Relaxed structures: CdZnCl4

Sheets with different numbers of (100) layers were taken from layered CdZnCl4, stacked as in the bulk. Indices refer to the conventional cell of the ordered crystal (C2/m). On the hexagonal axes of the simpler crystal in which Zn and Cd aren't told apart, (100) is of the type {0001}. Each sheet stands free in vacuum, and its atoms and in-plane lattice relaxed.

CdZnCl4 (C2/m), relaxed in PBE+D3(BJ) (VASP):
{"group": "C2/m", "cell": {"a": 11.843, "b": 3.691, "c": 6.458, "beta": 100.91}, "sites": [["Cd", "2d", 0, 0.5, 0.5], ["Cl", "4i", 0.1186, 0.5, 0.8892], ["Cl", "4i", 0.1234, 0, 0.355], ["Zn", "2a", 0, 0, 0]]}
